Crystal record: MgScRh (I4mm)

MgScRh was built from MgScNi (I4mm) by replacing Ni by Rh.

We optimised the atoms and lattice with plane-wave r2SCAN in our DFT code, keeping the symmetry. For comparison we relaxed it with PBEsol (our DFT code).

Computing times, on virtual CPUs of a shared AMD EPYC server
Method | k-points | One run
r2SCAN (our DFT code) | 11×11×11 | 26 s on 1 CPU
PBEsol (our DFT code) | 11×11×11 | 24 s on 1 CPU
r2SCAN+rVV10 (our DFT code) | 11×11×11 | 20 s on 1 CPU
HSE06 (our DFT code) | 9×9×9 | 28 s on 4 CPUs
PBEsol+DMFT (w2dynamics) | 16×16×16 | not given
One run is the wall time to compute the 3-atom cell from scratch, at fixed geometry with those k-points, plus any analysis of its bands, orbitals and charges, which differs between methods. DMFT's k-points and times are for primitive cells, which can have fewer atoms, and one run covers its bands and all the iterations of its loop.

The plasma energy is the unscreened one, from the bands' slopes on the Fermi surface, which was sampled on a fine grid of its own, and not on the k-mesh. It is not the plasmon's energy, which is shifted by transitions between bands. Among metals that have been measured, Drude fits to optical data mostly come within 10% of such values for simple and noble metals. They are up to about 40% lower for transition metals and their compounds, and lower still for strongly correlated ones. The mean over directions is a root mean square. The product ρλ of resistivity and mean free path follows from the Fermi surface alone, which was sampled on a fine grid of its own, and not on the k-mesh. It assumes one mean free path λ for all electrons, and gives neither ρ nor λ by itself. The smaller it is, the less resistivity a thin film's or wire's surfaces add. As a guide to real films it is rough: among metals that have been measured, fits to resistivity against thickness match it for some, and are larger for most, at times tenfold. The mean over directions is a harmonic one, and can be far from the value in any one direction: here the values in the basal plane and along c differ by a factor of up to 1.8.

The crystal is tetragonal (I4mm). Its primitive cell in POSCAR format:
MgScRh
1.0
0 -3.2113 0
-3.2113 0 0
1.6057 -1.6057 -5.3644
Mg Sc Rh
1 1 1
Direct
0.2791 0.7209 0.4417
0.9988 0.0012 0.0024
0.6326 0.3674 0.7349

Formation energy (eV/atom): r2SCAN gives −0.629, PBEsol gives −0.566
Volume per atom (Å³): r2SCAN gives 18.44, PBEsol gives 18.09
Drude plasma energy (mean over directions), in eV: r2SCAN gives 1.65, PBEsol gives 1.89
Resistivity times mean free path, ρλ (mean over directions), in 10⁻¹⁶ Ω m²: r2SCAN gives 68.3, PBEsol gives 50.5

It has no band gap in r2SCAN, and the states at the Fermi level are mainly Sc d and Rh d. In GPAW, PBEsol gives a Drude plasma energy (mean over directions) of 1.97 eV (while in our DFT code it gives 1.89 eV). Dynamical mean-field theory (PBEsol+DMFT in w2dynamics; U = 4.5 eV and J = 0.67 eV on Rh d) describes the paramagnet at 600 K. Such results depend on U and J. The paramagnet is a Fermi liquid. It has a mass enhancement of 1.0 and no large unscreened d moment.

At 0 K, r2SCAN finds no imaginary vibration in a supercell of 192 atoms.